Crystal record: Mg2Cd3ZnO6 (C2)

This crystal was built from Mg5ZnO6 (P-4m2; itself made from MgO by substitution) by replacing 60% of the Mg by Cd in an ordered pattern.

We optimised the atoms and lattice with plane-wave HSE06 in our DFT code, keeping the symmetry. For comparison we relaxed it with r2SCAN (our DFT code) and PBEsol+D3(BJ)+U (VASP; U = 7.5 eV on Zn d).

Computing times, on virtual CPUs of a shared AMD EPYC server
Method | k-points | One run
HSE06 (our DFT code) | 3×3×3 | 1.9 min on 1 CPU
r2SCAN (our DFT code) | 5×5×5 | 2.4 min on 1 CPU
PBEsol+D3(BJ)+U (VASP) | 5×5×5 | not given
r2SCAN+D3(BJ) (our DFT code) | 5×5×5 | 86 s on 1 CPU
mBEEF (VASP) | 5×5×5 | not given
PBEsol0 (our DFT code) | 3×3×3 | 2.6 min on 1 CPU
One run is the wall time to compute the 12-atom cell from scratch, at fixed geometry with those k-points, plus any analysis of its bands, orbitals and charges, which differs between methods. Semilocal runs correct the energies, forces and stresses of HSE06 (our DFT code) and PBEsol0 (our DFT code) for a coarse k-mesh, and a single run's time leaves them out.

The HSE06 k-mesh is coarse, which can put its gap about 0.05 eV off.

The crystal is monoclinic, C2 (No. 5), with a = 8.267 Å, b = 8.368 Å, c = 5.898 Å, β = 91.1°. Its sites are O 4c (0.137, 0.387, 0.228), 2a (0, 0.976, 0), 4c (0.387, 0.138, 0.228), 2b (0, 0.976, 1/2); Cd 4c (0.126, 0.124, 0.248), 2b (0, 0.500, 1/2); Mg 4c (0.379, 0.372, 0.242); Zn 2a (0, 0.508, 0). Mg has 4 O at 1.96 to 2.01 Å; Zn has 4 O at 1.97 to 2.02 Å; Cd has 4 O at 2.17 to 2.21 Å.

At 0 K, HSE06 finds no imaginary vibration at the zone centre. Its HSE06 energy of mixing from Mg5ZnO6 and Cd5ZnO6 in the P-4m2 structure is +5 meV/atom.

Property | HSE06 | r2SCAN | PBEsol+D3(BJ)+U
Band gap (eV) | 2.46 | 1.35 | 1.13
Formation energy (eV/atom) | −1.599 | −1.713 | n/a
Volume per atom (Å³) | 17.00 | 16.95 | 16.40
Harmonic-mean electron mass (m_e) | n/a | 0.305 | 0.282

In HSE06 the gap is direct. The hybrid PBEsol0 in our DFT code disagrees on the band gap, giving 3.13 eV. Local-orbital PBEsol in the program CP2K has no result, as its relaxation didn't settle in 14 steps.